W6PtCu (P4/mmm)

This crystal was built from W6PtNi (P4/mmm; itself made from Fe3Ni by substitution) by replacing Ni by Cu.

We optimised the atoms and lattice with plane-wave r2SCAN in VASP, keeping the symmetry. For comparison we relaxed it with PBEsol (VASP) and the machine-learned potential MACE-MPA-0.

Computing times, on virtual CPUs of a shared AMD EPYC server
Method | k-points | One run
r2SCAN (VASP) | 9×9×5 | not given
r2SCAN (GPAW) | 9×9×5 | 3 min on 8 CPUs
PBEsol (VASP) | 9×9×5 | not given
mTASK (VASP) | 9×9×5 | not given
MACE-MPA-0 | n/a | under 1 s on 1 CPU
One run is the wall time to compute the 8-atom cell from scratch, at fixed geometry with those k-points, plus any analysis of its bands, orbitals and charges, which differs between methods.

The density of states is a broadened average over interpolated bands, and can be 20% or more from the value at the Fermi level itself.

The crystal is tetragonal, P4/mmm (No. 123), with a = 3.945 Å, c = 7.849 Å. Its sites are Cu 1b (0, 0, 1/2); W 1c (1/2, 1/2, 0), 4i (0, 1/2, 0.256), 1d (1/2, 1/2, 1/2); Pt 1a (0, 0, 0).

At 0 K, MACE-MPA-0 finds no imaginary vibration in a supercell of 32 atoms. In r2SCAN it is unstable against its elements.

Method | Formation energy (eV/atom) | Volume per atom (Å³) | Bulk modulus (GPa) | Density of states at E_F (states/eV per atom)
r2SCAN | 0.183 | 15.27 | n/a | 0.55
PBEsol | 0.139 | 15.04 | n/a | 0.61
MACE-MPA-0 | 0.133 | 15.27 | 276 | n/a

It has no band gap in r2SCAN, and the states at the Fermi level are mainly W d. The force field EAM disagrees on the bulk modulus, giving 149 GPa.